Relaxed structures: H6AlO4Cl

One point defect at a time was put into H6AlO4Cl: Al vacancy; Cu interstitial. The perfect cell has 48 atoms. Its lattice was held, and the atoms relaxed.

H6AlO4Cl (C2/c), relaxed in PBEsol (VASP):
{"group": "C2/c", "cell": {"a": 8.645, "b": 13.203, "c": 5.144, "beta": 124.64}, "sites": [["Al", "4e", 0, 0.0509, 0.75], ["Cl", "4e", 0, 0.3339, 0.25], ["H", "8f", 0.0865, 0.2175, 0.5974], ["H", "8f", 0.2301, 0.3493, 0.2132], ["H", "8f", 0.2468, 0.4224, 0.6526], ["O", "8f", 0.1432, 0.039, 0.1858], ["O", "8f", 0.1499, 0.1646, 0.7645]]}

A neutral Cu interstitial in H6AlO4Cl (C2/c), 48-atom cell, spin-polarized, relaxed in PBEsol (VASP):
49
Lattice="1.416 -6.6014 4.226 1.416 6.6014 4.226 -8.6449 0 0.0364" pbc="T T T"
H -2.633 -0.97 0.679
O -7.797 -0.459 0.876
Al -0.713 0.698 1.126
O -2.031 -0.584 1.347
H -7.224 2.073 1.418
H -7.755 -1.24 1.47
Cu -5.783 0.106 1.504
H -5.294 3.779 2.533
H -1.133 -2.951 2.55
H -4.441 -1.612 2.626
H -4.277 0.555 2.863
O -3.579 -2.008 2.964
O -0.682 0.418 2.955
H -0.096 4.667 3.089
Al -2.159 -0.696 3.208
Cl -2.169 4.412 3.215
O 0.885 4.51 3.175
O -1.065 -2.294 3.292
O -5.262 4.453 3.266
Cl -6.721 -2.331 3.383
H -4.296 4.616 3.438
H -0.081 -2.209 3.462
O -3.467 0.646 3.453
H -4.646 -5.446 3.551
H -0.191 0.921 3.636
H -3.781 -2.674 3.67
H 0.97 3.75 3.816
H -2.388 2.863 4.716
H -6.851 -3.688 4.805
H -5.552 -0.999 4.904
O -2.221 -0.576 5.052
H -5.781 2.032 5.125
Cl -3.76 -4.28 5.205
Cl 0.76 2.18 5.244
H -1.587 -4.722 5.31
O -0.627 -4.485 5.341
Al -3.587 0.682 5.296
O -4.817 2.216 5.285
H -1.325 1.954 5.447
O -2.299 2.146 5.402
O -6.785 -4.382 5.536
O -5.054 -0.479 5.568
H -1.719 -1.058 5.741
H -0.563 -3.771 6.036
H -4.812 2.847 6.057
O -3.637 0.529 7.142
H 1.721 1.1 7.05
Al -5.07 -0.632 7.416
O 2.207 0.587 7.728
